Relaxed structures: C6H14N4O4S2

Hydrostatic pressure was applied to C6H14N4O4S2. The atoms and the lattice relaxed at each pressure.

C6H14N4O4S2 (P-1), relaxed in HSE06+D3 (VASP):
{"group": "P-1", "cell": {"a": 6.023, "b": 7.488, "c": 8.379, "alpha": 98.87, "beta": 109.67, "gamma": 113.68}, "sites": [["C", "2i", 0.0831, 0.4946, 0.5894], ["C", "2i", 0.431, 0.0915, 0.7286], ["C", "2i", 0.4749, 0.4029, 0.2044], ["H", "2i", 0.1605, 0.7733, 0.1761], ["H", "2i", 0.2149, 0.0983, 0.4844], ["H", "2i", 0.2898, 0.8854, 0.0368], ["H", "2i", 0.2974, 0.3864, 0.2213], ["H", "2i", 0.4242, 0.2675, 0.0996], ["H", "2i", 0.4349, 0.4575, 0.8268], ["H", "2i", 0.4353, 0.7729, 0.4368], ["N", "2i", 0.3199, 0.8491, 0.1514], ["N", "2i", 0.401, 0.1414, 0.5806], ["O", "2i", 0.0161, 0.5882, 0.3203], ["O", "2i", 0.3401, 0.5838, 0.6262], ["S", "2i", 0.1592, 0.9586, 0.7656]]}

C6H14N4O4S2 (P-1), relaxed in rVV10 (our DFT code):
{"group": "P-1", "cell": {"a": 5.934, "b": 7.403, "c": 8.406, "alpha": 100.14, "beta": 109.12, "gamma": 113.19}, "sites": [["C", "2i", 0.0851, 0.4954, 0.5894], ["C", "2i", 0.4339, 0.0937, 0.7308], ["C", "2i", 0.4615, 0.3975, 0.203], ["H", "2i", 0.1487, 0.7674, 0.1712], ["H", "2i", 0.2147, 0.098, 0.4844], ["H", "2i", 0.2827, 0.8803, 0.0322], ["H", "2i", 0.2831, 0.3856, 0.222], ["H", "2i", 0.4078, 0.2555, 0.0986], ["H", "2i", 0.4274, 0.7681, 0.4333], ["H", "2i", 0.4444, 0.4632, 0.8295], ["N", "2i", 0.3121, 0.8425, 0.1465], ["N", "2i", 0.4043, 0.1431, 0.5823], ["O", "2i", 0.0132, 0.5874, 0.3186], ["O", "2i", 0.3485, 0.5864, 0.6247], ["S", "2i", 0.1533, 0.9551, 0.7654]]}

C6H14N4O4S2 (P-1), relaxed in r2SCAN+D4 (our DFT code):
{"group": "P-1", "cell": {"a": 6.019, "b": 7.39, "c": 8.401, "alpha": 99.31, "beta": 109.39, "gamma": 113.76}, "sites": [["C", "2i", 0.0816, 0.4932, 0.5886], ["C", "2i", 0.4303, 0.0884, 0.7264], ["C", "2i", 0.4791, 0.4045, 0.2037], ["H", "2i", 0.1604, 0.7745, 0.1787], ["H", "2i", 0.2148, 0.0981, 0.4846], ["H", "2i", 0.2909, 0.8881, 0.0399], ["H", "2i", 0.2982, 0.3848, 0.2174], ["H", "2i", 0.428, 0.4522, 0.8242], ["H", "2i", 0.4339, 0.772, 0.4368], ["H", "2i", 0.434, 0.2685, 0.0996], ["N", "2i", 0.3202, 0.8519, 0.1542], ["N", "2i", 0.4011, 0.1403, 0.5796], ["O", "2i", 0.0188, 0.5909, 0.3221], ["O", "2i", 0.3399, 0.5825, 0.6253], ["S", "2i", 0.1564, 0.9515, 0.7627]]}

C6H14N4O4S2 (P-1), at 0.5 GPa, relaxed in HSE06+D3 (VASP):
{"group": "P-1", "cell": {"a": 5.829, "b": 7.37, "c": 8.313, "alpha": 100.37, "beta": 109.2, "gamma": 112.0}, "sites": [["C", "2i", 0.088, 0.4974, 0.5903], ["C", "2i", 0.4358, 0.0994, 0.7339], ["C", "2i", 0.4567, 0.3931, 0.205], ["H", "2i", 0.1475, 0.7592, 0.1654], ["H", "2i", 0.2159, 0.0991, 0.485], ["H", "2i", 0.2807, 0.8725, 0.0274], ["H", "2i", 0.2824, 0.3915, 0.227], ["H", "2i", 0.3961, 0.2467, 0.1041], ["H", "2i", 0.4278, 0.7667, 0.4316], ["H", "2i", 0.4536, 0.4766, 0.8368], ["N", "2i", 0.3104, 0.8343, 0.1414], ["N", "2i", 0.4056, 0.1466, 0.5845], ["O", "2i", 0.0076, 0.5812, 0.3156], ["O", "2i", 0.3482, 0.5856, 0.6237], ["S", "2i", 0.1578, 0.9616, 0.767]]}

C6H14N4O4S2 (P-1), at 0.5 GPa, relaxed in rVV10 (our DFT code):
{"group": "P-1", "cell": {"a": 5.768, "b": 7.253, "c": 8.394, "alpha": 100.89, "beta": 109.03, "gamma": 111.57}, "sites": [["C", "2i", 0.0881, 0.4969, 0.5899], ["C", "2i", 0.4368, 0.0997, 0.7352], ["C", "2i", 0.4494, 0.3909, 0.2014], ["H", "2i", 0.1394, 0.7605, 0.1643], ["H", "2i", 0.2149, 0.0982, 0.4852], ["H", "2i", 0.2709, 0.389, 0.2216], ["H", "2i", 0.2764, 0.8721, 0.0255], ["H", "2i", 0.3923, 0.2413, 0.1013], ["H", "2i", 0.4221, 0.7646, 0.4293], ["H", "2i", 0.4564, 0.4757, 0.8382], ["N", "2i", 0.3055, 0.8318, 0.1388], ["N", "2i", 0.4071, 0.1469, 0.5858], ["O", "2i", 0.0092, 0.5847, 0.3167], ["O", "2i", 0.355, 0.5881, 0.6245], ["S", "2i", 0.1514, 0.9591, 0.7674]]}

C6H14N4O4S2 (P-1), at 0.5 GPa, relaxed in r2SCAN+D3(BJ) (our DFT code):
{"group": "P-1", "cell": {"a": 5.771, "b": 7.222, "c": 8.365, "alpha": 100.82, "beta": 109.03, "gamma": 111.61}, "sites": [["C", "2i", 0.0876, 0.4964, 0.5894], ["C", "2i", 0.4358, 0.099, 0.734], ["C", "2i", 0.4558, 0.3925, 0.2043], ["H", "2i", 0.1443, 0.7597, 0.1661], ["H", "2i", 0.2152, 0.098, 0.4859], ["H", "2i", 0.2783, 0.3913, 0.2238], ["H", "2i", 0.2794, 0.8719, 0.0281], ["H", "2i", 0.3989, 0.2428, 0.1054], ["H", "2i", 0.4249, 0.7656, 0.4298], ["H", "2i", 0.4508, 0.4752, 0.836], ["N", "2i", 0.3083, 0.8322, 0.1409], ["N", "2i", 0.4061, 0.1467, 0.5855], ["O", "2i", 0.0091, 0.584, 0.3177], ["O", "2i", 0.3508, 0.5855, 0.6229], ["S", "2i", 0.1539, 0.9579, 0.7663]]}

C6H14N4O4S2 (P-1), at 0.5 GPa, relaxed in r2SCAN+D4 (our DFT code):
{"group": "P-1", "cell": {"a": 5.802, "b": 7.252, "c": 8.368, "alpha": 100.65, "beta": 109.08, "gamma": 111.92}, "sites": [["C", "2i", 0.087, 0.4963, 0.5895], ["C", "2i", 0.4354, 0.0981, 0.7333], ["C", "2i", 0.4582, 0.3938, 0.2043], ["H", "2i", 0.1458, 0.7602, 0.1667], ["H", "2i", 0.2154, 0.0981, 0.4858], ["H", "2i", 0.2804, 0.3905, 0.2233], ["H", "2i", 0.2806, 0.8731, 0.029], ["H", "2i", 0.4022, 0.2456, 0.1047], ["H", "2i", 0.4256, 0.7657, 0.4301], ["H", "2i", 0.4485, 0.4728, 0.8347], ["N", "2i", 0.3094, 0.8337, 0.1418], ["N", "2i", 0.4058, 0.1461, 0.5849], ["O", "2i", 0.0098, 0.5837, 0.3176], ["O", "2i", 0.3495, 0.585, 0.623], ["S", "2i", 0.1543, 0.9569, 0.7656]]}

C6H14N4O4S2 (P-1), at 1 GPa, relaxed in HSE06+D3 (VASP):
{"group": "P-1", "cell": {"a": 5.709, "b": 7.236, "c": 8.308, "alpha": 100.97, "beta": 109.2, "gamma": 110.99}, "sites": [["C", "2i", 0.0905, 0.4983, 0.5905], ["C", "2i", 0.438, 0.1036, 0.7375], ["C", "2i", 0.4465, 0.3875, 0.2039], ["H", "2i", 0.1398, 0.7536, 0.1595], ["H", "2i", 0.2163, 0.0986, 0.4857], ["H", "2i", 0.2726, 0.3938, 0.2268], ["H", "2i", 0.2758, 0.8658, 0.0217], ["H", "2i", 0.3818, 0.2349, 0.1059], ["H", "2i", 0.4227, 0.7647, 0.4281], ["H", "2i", 0.4627, 0.4866, 0.8428], ["N", "2i", 0.3052, 0.8264, 0.1353], ["N", "2i", 0.408, 0.1489, 0.5874], ["O", "2i", 0.0045, 0.5808, 0.315], ["O", "2i", 0.3538, 0.588, 0.6239], ["S", "2i", 0.1554, 0.9645, 0.7685]]}

C6H14N4O4S2 (P-1), at 1 GPa, relaxed in rVV10 (our DFT code):
{"group": "P-1", "cell": {"a": 5.658, "b": 7.114, "c": 8.392, "alpha": 114.56, "beta": 92.59, "gamma": 110.58}, "sites": [["C", "2i", 0.239, 0.1855, 0.7998], ["C", "2i", 0.3003, 0.6348, 0.7392], ["C", "2i", 0.4994, 0.0925, 0.59], ["H", "2i", 0.0085, 0.6622, 0.4259], ["H", "2i", 0.0259, 0.4029, 0.1576], ["H", "2i", 0.041, 0.1734, 0.7786], ["H", "2i", 0.2524, 0.8447, 0.9809], ["H", "2i", 0.2707, 0.1248, 0.8961], ["H", "2i", 0.2707, 0.3894, 0.4857], ["H", "2i", 0.3809, 0.3586, 0.845], ["N", "2i", 0.1685, 0.6902, 0.8683], ["N", "2i", 0.1793, 0.4404, 0.5887], ["O", "2i", 0.2643, 0.0343, 0.6251], ["O", "2i", 0.3107, 0.7313, 0.3169], ["S", "2i", 0.3799, 0.1931, 0.2309]]}

C6H14N4O4S2 (P-1), at 1 GPa, relaxed in r2SCAN+D3(BJ) (our DFT code):
{"group": "P-1", "cell": {"a": 5.653, "b": 7.09, "c": 8.35, "alpha": 114.44, "beta": 92.77, "gamma": 110.63}, "sites": [["C", "2i", 0.2419, 0.1834, 0.797], ["C", "2i", 0.3, 0.6344, 0.738], ["C", "2i", 0.4992, 0.0925, 0.5895], ["H", "2i", 0.0061, 0.6621, 0.4262], ["H", "2i", 0.0234, 0.406, 0.1595], ["H", "2i", 0.0449, 0.1711, 0.7767], ["H", "2i", 0.2522, 0.8422, 0.9783], ["H", "2i", 0.2715, 0.3901, 0.4866], ["H", "2i", 0.2749, 0.1227, 0.8926], ["H", "2i", 0.3824, 0.3562, 0.8424], ["N", "2i", 0.1688, 0.6888, 0.8661], ["N", "2i", 0.1803, 0.44, 0.5885], ["O", "2i", 0.2664, 0.0349, 0.6234], ["O", "2i", 0.312, 0.7329, 0.3179], ["S", "2i", 0.3835, 0.1928, 0.232]]}

C6H14N4O4S2 (P-1), at 1 GPa, relaxed in r2SCAN+D4 (our DFT code):
{"group": "P-1", "cell": {"a": 5.678, "b": 7.121, "c": 8.353, "alpha": 114.51, "beta": 92.68, "gamma": 110.89}, "sites": [["C", "2i", 0.2437, 0.1844, 0.7969], ["C", "2i", 0.2995, 0.6346, 0.7373], ["C", "2i", 0.4997, 0.0926, 0.5895], ["H", "2i", 0.0058, 0.6625, 0.4265], ["H", "2i", 0.0229, 0.4063, 0.1602], ["H", "2i", 0.0469, 0.1706, 0.7768], ["H", "2i", 0.2521, 0.8425, 0.9773], ["H", "2i", 0.2713, 0.3897, 0.4865], ["H", "2i", 0.2783, 0.1257, 0.8933], ["H", "2i", 0.3831, 0.3572, 0.8412], ["N", "2i", 0.1686, 0.6894, 0.8651], ["N", "2i", 0.1801, 0.4398, 0.588], ["O", "2i", 0.2675, 0.0355, 0.6233], ["O", "2i", 0.3112, 0.7332, 0.3178], ["S", "2i", 0.3847, 0.1924, 0.2327]]}

C6H14N4O4S2 (P-1), at 2 GPa, relaxed in HSE06+D3 (VASP):
{"group": "P-1", "cell": {"a": 5.607, "b": 7.056, "c": 8.222, "alpha": 114.53, "beta": 93.16, "gamma": 110.38}, "sites": [["C", "2i", 0.2338, 0.1789, 0.7976], ["C", "2i", 0.3014, 0.6329, 0.7403], ["C", "2i", 0.4977, 0.0922, 0.5907], ["H", "2i", 0.0073, 0.664, 0.4272], ["H", "2i", 0.0202, 0.4099, 0.1533], ["H", "2i", 0.0378, 0.1711, 0.7731], ["H", "2i", 0.2564, 0.8412, 0.9853], ["H", "2i", 0.2568, 0.1133, 0.8934], ["H", "2i", 0.2699, 0.3883, 0.4839], ["H", "2i", 0.3795, 0.3523, 0.8499], ["N", "2i", 0.1721, 0.687, 0.8712], ["N", "2i", 0.1799, 0.4386, 0.5881], ["O", "2i", 0.264, 0.0334, 0.6234], ["O", "2i", 0.3127, 0.7317, 0.3139], ["S", "2i", 0.3827, 0.1943, 0.2307]]}

C6H14N4O4S2 (P-1), at 2 GPa, relaxed in rVV10 (our DFT code):
{"group": "P-1", "cell": {"a": 5.51, "b": 6.918, "c": 8.294, "alpha": 113.82, "beta": 92.84, "gamma": 109.31}, "sites": [["C", "2i", 0.224, 0.1753, 0.801], ["C", "2i", 0.3038, 0.6332, 0.7455], ["C", "2i", 0.495, 0.0913, 0.59], ["H", "2i", 0.0112, 0.6583, 0.4201], ["H", "2i", 0.0248, 0.4036, 0.1456], ["H", "2i", 0.0291, 0.1792, 0.7785], ["H", "2i", 0.2371, 0.0974, 0.8908], ["H", "2i", 0.2573, 0.8404, 0.9916], ["H", "2i", 0.2701, 0.3936, 0.4868], ["H", "2i", 0.3779, 0.3467, 0.8554], ["N", "2i", 0.1734, 0.6844, 0.8799], ["N", "2i", 0.1797, 0.4427, 0.5934], ["O", "2i", 0.2556, 0.0288, 0.6249], ["O", "2i", 0.3172, 0.7299, 0.3166], ["S", "2i", 0.3739, 0.1954, 0.229]]}

C6H14N4O4S2 (P-1), at 2 GPa, relaxed in r2SCAN+D3(BJ) (our DFT code):
{"group": "P-1", "cell": {"a": 5.476, "b": 6.869, "c": 8.257, "alpha": 113.66, "beta": 92.75, "gamma": 109.14}, "sites": [["C", "2i", 0.2233, 0.1717, 0.7987], ["C", "2i", 0.3042, 0.633, 0.7461], ["C", "2i", 0.4939, 0.0911, 0.5894], ["H", "2i", 0.009, 0.6561, 0.4182], ["H", "2i", 0.0232, 0.4052, 0.145], ["H", "2i", 0.0303, 0.1789, 0.7771], ["H", "2i", 0.233, 0.0906, 0.8865], ["H", "2i", 0.2571, 0.8374, 0.9911], ["H", "2i", 0.2713, 0.396, 0.4887], ["H", "2i", 0.3782, 0.3417, 0.8545], ["N", "2i", 0.1738, 0.6828, 0.8802], ["N", "2i", 0.1811, 0.4436, 0.5949], ["O", "2i", 0.2562, 0.0284, 0.6239], ["O", "2i", 0.3201, 0.7315, 0.3185], ["S", "2i", 0.3759, 0.1958, 0.2292]]}

C6H14N4O4S2 (P-1), at 2 GPa, relaxed in r2SCAN+D4 (our DFT code):
{"group": "P-1", "cell": {"a": 5.488, "b": 6.885, "c": 8.276, "alpha": 113.77, "beta": 92.63, "gamma": 109.25}, "sites": [["C", "2i", 0.2245, 0.1724, 0.7988], ["C", "2i", 0.3043, 0.6333, 0.7459], ["C", "2i", 0.4943, 0.0911, 0.5894], ["H", "2i", 0.0087, 0.6558, 0.4181], ["H", "2i", 0.0226, 0.4049, 0.1452], ["H", "2i", 0.0319, 0.1796, 0.7774], ["H", "2i", 0.234, 0.0918, 0.8866], ["H", "2i", 0.2573, 0.8377, 0.9907], ["H", "2i", 0.2714, 0.3962, 0.489], ["H", "2i", 0.3794, 0.3422, 0.8542], ["N", "2i", 0.174, 0.6833, 0.8798], ["N", "2i", 0.1812, 0.4439, 0.595], ["O", "2i", 0.2571, 0.0288, 0.6243], ["O", "2i", 0.3197, 0.7318, 0.3188], ["S", "2i", 0.3763, 0.1957, 0.2295]]}
